Relaxed structures: NbRh3

Films of NbRh3 with (311) faces were cut to different thicknesses. Each has the bulk's composition, and bare surfaces. The in-plane lattice was held at the bulk's, and all atoms relaxed.

NbRh3 (Pm-3m), relaxed in r2SCAN+rVV10:
{"group": "Pm-3m", "cell": {"a": 3.855}, "sites": [["Nb", "1a", 0, 0, 0], ["Rh", "3c", 0, 0.5, 0.5]]}

The (311) surface of NbRh3 (Pm-3m), 3.5 Å film, relaxed in r2SCAN:
12
Lattice="5.468 0 0 -2.734 9.0677 0 0 0 15.3189" pbc="T T F"
Rh 1.348 2.152 6.498
Rh 4.12 2.152 6.498
Rh 2.734 6.586 6.699
Nb 0 6.593 6.866
Rh 0 4.122 7.659
Nb 2.734 4.122 7.659
Rh -1.367 8.656 7.659
Rh 1.367 8.656 7.659
Nb 0 1.65 8.453
Rh 2.734 1.658 8.62
Rh -1.348 6.091 8.821
Rh 1.348 6.091 8.821

The (311) surface of NbRh3 (Pm-3m), 3.5 Å film, relaxed in PBEsol:
12
Lattice="5.4384 0 0 -2.7192 9.0186 0 0 0 15.3189" pbc="T T F"
Rh 1.34 2.126 6.521
Rh 4.099 2.126 6.521
Rh 2.719 6.563 6.693
Nb 0 6.554 6.83
Rh 0 4.099 7.659
Nb 2.719 4.099 7.659
Rh -1.36 8.609 7.659
Rh 1.36 8.609 7.659
Nb 0 1.644 8.489
Rh 2.719 1.635 8.626
Rh -1.34 6.072 8.797
Rh 1.34 6.072 8.797

The (311) surface of NbRh3 (Pm-3m), 3.5 Å film, relaxed in r2SCAN+rVV10:
12
Lattice="5.4522 0 0 -2.7261 9.0414 0 0 0 15.3189" pbc="T T F"
Rh 1.342 2.136 6.505
Rh 4.11 2.136 6.505
Rh 2.726 6.565 6.689
Nb 0 6.57 6.85
Rh 0 4.11 7.659
Nb 2.726 4.11 7.659
Rh -1.363 8.63 7.659
Rh 1.363 8.63 7.659
Nb 0 1.649 8.469
Rh 2.726 1.654 8.63
Rh -1.342 6.084 8.814
Rh 1.342 6.084 8.814

The (311) surface of NbRh3 (Pm-3m), 4.6 Å film, relaxed in r2SCAN:
16
Lattice="5.468 0 0 -2.734 9.0677 0 0 0 16.4784" pbc="T T F"
Rh 1.343 2.14 6.631
Rh 4.125 2.14 6.631
Rh 2.734 6.298 6.621
Nb 0 6.57 6.852
Rh -1.354 8.615 7.514
Rh 1.354 8.615 7.514
Nb 2.734 4.041 7.637
Rh 0 4.217 7.638
Rh 2.734 1.553 8.84
Nb 0 1.729 8.841
Rh -1.354 6.223 8.964
Rh 1.354 6.223 8.964
Nb 0 8.268 9.626
Rh 1.391 3.63 9.848
Rh 4.077 3.63 9.848
Rh 2.734 8.54 9.858

The (311) surface of NbRh3 (Pm-3m), 4.6 Å film, relaxed in PBEsol:
16
Lattice="5.4384 0 0 -2.7192 9.0186 0 0 0 16.4784" pbc="T T F"
Rh 1.335 2.13 6.64
Rh 4.104 2.13 6.64
Rh 2.719 6.347 6.654
Nb 0 6.524 6.832
Rh -1.339 8.582 7.528
Rh 1.339 8.582 7.528
Nb 2.719 4.048 7.637
Rh 0 4.176 7.65
Rh 2.719 1.563 8.829
Nb 0 1.691 8.841
Rh -1.339 6.176 8.95
Rh 1.339 6.176 8.95
Nb 0 8.234 9.646
Rh 1.384 3.609 9.838
Rh 4.054 3.609 9.838
Rh 2.719 8.411 9.824

The (311) surface of NbRh3 (Pm-3m), 4.6 Å film, relaxed in r2SCAN+rVV10:
16
Lattice="5.4522 0 0 -2.7261 9.0414 0 0 0 16.4784" pbc="T T F"
Rh 1.34 2.131 6.631
Rh 4.113 2.131 6.631
Rh 2.726 6.296 6.621
Nb 0 6.55 6.846
Rh -1.351 8.594 7.519
Rh 1.351 8.594 7.519
Nb 2.726 4.035 7.635
Rh 0 4.2 7.639
Rh 2.726 1.553 8.839
Nb 0 1.718 8.843
Rh -1.351 6.201 8.96
Rh 1.351 6.201 8.96
Nb 0 8.245 9.633
Rh 1.387 3.623 9.848
Rh 4.066 3.623 9.848
Rh 2.726 8.499 9.857

The (311) surface of NbRh3 (Pm-3m), 5.8 Å film, relaxed in r2SCAN:
20
Lattice="5.468 0 0 -2.734 9.0677 0 0 0 17.6379" pbc="T T F"
Rh 2.734 6.427 6.54
Rh 1.37 2.145 6.65
Rh 4.098 2.145 6.65
Nb 0 6.668 6.678
Rh 0 4.263 7.45
Rh -1.363 8.636 7.626
Rh 1.363 8.636 7.626
Nb 2.734 4.1 7.774
Nb 0 1.649 8.819
Rh 2.734 1.649 8.819
Rh -1.367 6.183 8.819
Rh 1.367 6.183 8.819
Nb 0 8.265 9.864
Rh 1.371 3.729 10.011
Rh 4.097 3.729 10.011
Rh 2.734 8.102 10.188
Rh 1.37 1.153 10.988
Rh 4.098 1.153 10.988
Nb 2.734 5.697 10.96
Rh 0 5.938 11.098

The (311) surface of NbRh3 (Pm-3m), 5.8 Å film, relaxed in PBEsol:
20
Lattice="5.4384 0 0 -2.7192 9.0186 0 0 0 17.6379" pbc="T T F"
Rh 2.719 6.459 6.574
Rh 1.366 2.115 6.656
Rh 4.073 2.115 6.656
Nb 0 6.612 6.678
Rh 0 4.206 7.495
Rh -1.348 8.594 7.641
Rh 1.348 8.594 7.641
Nb 2.719 4.082 7.753
Nb 0 1.64 8.819
Rh 2.719 1.64 8.819
Rh -1.36 6.149 8.819
Rh 1.36 6.149 8.819
Nb 0 8.216 9.885
Rh 1.371 3.704 9.996
Rh 4.067 3.704 9.996
Rh 2.719 8.092 10.143
Rh 1.366 1.164 10.982
Rh 4.073 1.164 10.982
Nb 2.719 5.686 10.959
Rh 0 5.839 11.064

The (311) surface of NbRh3 (Pm-3m), 5.8 Å film, relaxed in r2SCAN+rVV10:
20
Lattice="5.4522 0 0 -2.7261 9.0414 0 0 0 17.6379" pbc="T T F"
Rh 2.726 6.427 6.547
Rh 1.367 2.129 6.649
Rh 4.085 2.129 6.649
Nb 0 6.641 6.675
Rh 0 4.237 7.467
Rh -1.358 8.612 7.634
Rh 1.358 8.612 7.634
Nb 2.726 4.09 7.765
Nb 0 1.644 8.819
Rh 2.726 1.644 8.819
Rh -1.363 6.165 8.819
Rh 1.363 6.165 8.819
Nb 0 8.24 9.872
Rh 1.368 3.717 10.004
Rh 4.084 3.717 10.004
Rh 2.726 8.092 10.171
Rh 1.367 1.159 10.989
Rh 4.085 1.159 10.989
Nb 2.726 5.688 10.963
Rh 0 5.902 11.091

The (311) surface of NbRh3 (Pm-3m), 7.0 Å film, relaxed in r2SCAN:
24
Lattice="5.468 0 0 -2.734 9.0677 0 0 0 18.7974" pbc="T T F"
Rh 1.352 2.122 6.626
Rh 4.116 2.122 6.626
Rh 2.734 6.46 6.556
Nb 0 6.609 6.766
Nb 2.734 4.118 7.525
Rh 0 4.177 7.587
Rh -1.355 8.635 7.643
Rh 1.355 8.635 7.643
Rh 2.734 1.632 8.773
Rh -1.386 6.181 8.838
Rh 1.386 6.181 8.838
Nb 0 1.658 8.902
Nb 0 8.234 9.896
Rh 1.386 3.711 9.959
Rh 4.082 3.711 9.959
Rh 2.734 8.26 10.024
Rh 1.355 1.257 11.154
Rh 4.113 1.257 11.154
Rh 0 5.716 11.21
Nb 2.734 5.774 11.272
Nb 0 3.284 12.032
Rh 2.734 3.432 12.241
Rh -1.352 7.771 12.171
Rh 1.352 7.771 12.171

The (311) surface of NbRh3 (Pm-3m), 7.0 Å film, relaxed in PBEsol:
24
Lattice="5.4384 0 0 -2.7192 9.0186 0 0 0 18.7974" pbc="T T F"
Rh 1.347 2.102 6.641
Rh 4.091 2.102 6.641
Rh 2.719 6.48 6.586
Nb 0 6.564 6.756
Nb 2.719 4.102 7.546
Rh 0 4.145 7.604
Rh -1.346 8.595 7.657
Rh 1.346 8.595 7.657
Rh 2.719 1.628 8.784
Rh -1.376 6.143 8.836
Rh 1.376 6.143 8.836
Nb 0 1.647 8.884
Nb 0 8.191 9.913
Rh 1.376 3.695 9.961
Rh 4.062 3.695 9.961
Rh 2.719 8.211 10.013
Rh 1.346 1.244 11.14
Rh 4.093 1.244 11.14
Rh 0 5.693 11.194
Nb 2.719 5.737 11.251
Nb 0 3.274 12.041
Rh 2.719 3.358 12.212
Rh -1.347 7.736 12.156
Rh 1.347 7.736 12.156

The (311) surface of NbRh3 (Pm-3m), 7.0 Å film, relaxed in r2SCAN+rVV10:
24
Lattice="5.4522 0 0 -2.7261 9.0414 0 0 0 18.7974" pbc="T T F"
Rh 1.349 2.11 6.629
Rh 4.103 2.11 6.629
Rh 2.726 6.462 6.562
Nb 0 6.581 6.759
Nb 2.726 4.109 7.531
Rh 0 4.159 7.594
Rh -1.352 8.612 7.648
Rh 1.352 8.612 7.648
Rh 2.726 1.63 8.777
Rh -1.381 6.162 8.839
Rh 1.381 6.162 8.839
Nb 0 1.651 8.9
Nb 0 8.213 9.898
Rh 1.381 3.702 9.959
Rh 4.071 3.702 9.959
Rh 2.726 8.233 10.02
Rh 1.352 1.251 11.149
Rh 4.1 1.251 11.149
Rh 0 5.704 11.204
Nb 2.726 5.754 11.266
Nb 0 3.282 12.038
Rh 2.726 3.401 12.235
Rh -1.349 7.754 12.169
Rh 1.349 7.754 12.169
